Orthorhombic ZrTiNb2B8 from first principles

ZrTiNb2B8 was derived from ZrB2 (P6/mmm) by replacing 75% of the Zr by Nb in an ordered pattern, then replacing 33.3% of the Nb by Ti in an ordered pattern.

How was it computed?
The geometry is from r2SCAN (our DFT code, 500 eV cutoff) under symmetry constraints. Values from the machine-learned potential PET-OMat-S follow a separate relaxation.

Computing times, on virtual CPUs of a shared Intel Xeon (Granite Rapids) server
Method | k-points | One run
r2SCAN (our DFT code) | 6×6×10 | 1.9 min on 1 CPU
r2SCAN (VASP) | 6×6×10 | not given
revTPSS (VASP) | 6×6×10 | not given
PET-OMat-S | n/a | under 1 s on 1 CPU
One run is the wall time to compute the 12-atom cell from scratch, at fixed geometry with those k-points, plus any analysis of its bands, orbitals and charges, which differs between methods.

The density of states is a broadened average over interpolated bands, and can be 20% or more from the value at the Fermi level itself.

What does the calculation predict?
Formation energy (eV/atom): r2SCAN gives −0.920, PET-OMat-S gives −0.859
Volume per atom (Å³): r2SCAN gives 9.32, PET-OMat-S gives 9.39
Bulk modulus (GPa): PET-OMat-S gives 245
Density of states within 0.4 eV of E_F (states/eV per atom): r2SCAN gives 0.25

It has no band gap in r2SCAN, and the states at the Fermi level are mainly Nb d and Ti d.

What is known of its stability?
At 0 K, PET-OMat-S finds no imaginary vibration in a supercell of 24 atoms. Its r2SCAN energy of mixing from ZrNb3B8 and ZrTi3B8 in the P6/mmm structure is −9 meV/atom.

Where are the atoms?
data_ZrTiNb2B8
_symmetry_space_group_name_H-M 'Cmmm'
_symmetry_Int_Tables_number 65
_cell_length_a 6.2
_cell_length_b 10.749
_cell_length_c 3.356
_cell_angle_alpha 90
_cell_angle_beta 90
_cell_angle_gamma 90
loop_
_atom_site_label
_atom_site_fract_x
_atom_site_fract_y
_atom_site_fract_z
B1 0.2549 0.083 0.5
B2 0 0.1681 0.5
B3 0 0.3349 0.5
Zr1 0 0 0
Ti1 0 0.5 0
Nb1 0.25 0.25 0